Ba3Pb4 (Immm)

This crystal was modelled from Ba3Ge4 (Immm) by replacing Ge by Pb.

Structure relaxed by r2SCAN in the program VASP. Relaxed separately: PBEsol (Quantum ESPRESSO) and the machine-learned potential MACE-MPA-0.

Computing times, on virtual CPUs of a shared Intel Xeon server
Method | k-points | One run
r2SCAN (VASP) | 8×8×8 | not given
r2SCAN (GPAW) | 8×8×8 | 29 min on 8 CPUs
PBEsol (Quantum ESPRESSO) | 8×8×8 | not given
SCAN+rVV10 (VASP) | 8×8×8 | not given
MACE-MPA-0 | n/a | under 1 s on 1 CPU
One run is the wall time to compute the 7-atom cell from scratch, at fixed geometry with those k-points, plus any analysis of its bands, orbitals and charges, which differs between methods.

The density of states is a broadened average over interpolated bands, and can be 20% or more from the value at the Fermi level itself.

Property | Method and value
Formation energy (eV/atom) | r2SCAN gives −0.677, PBEsol gives −0.517, MACE-MPA-0 gives −0.489
Volume per atom (Å³) | r2SCAN gives 41.04, PBEsol gives 39.33, MACE-MPA-0 gives 42.02
Density of states at E_F (states/eV per atom) | r2SCAN gives 0.60, PBEsol gives 0.65

It has no band gap in r2SCAN, and the states at the Fermi level are mainly Pb p.

At 0 K, MACE-MPA-0 finds a vibration that is very soft or unstable.

The crystal is orthorhombic (Immm). Its primitive cell in fractional coordinates:
a, b, c = 4.867, 5.304, 11.697 Å; α, β, γ = 103.1°, 102.01°, 90°
Pb 0.5695 0.5695 0.139
Pb 0.4305 0.4305 0.861
Pb 0.1544 0.6544 0.3088
Pb 0.8456 0.3456 0.6912
Ba 0 0 0
Ba 0.3188 0.8188 0.6375
Ba 0.6812 0.1812 0.3625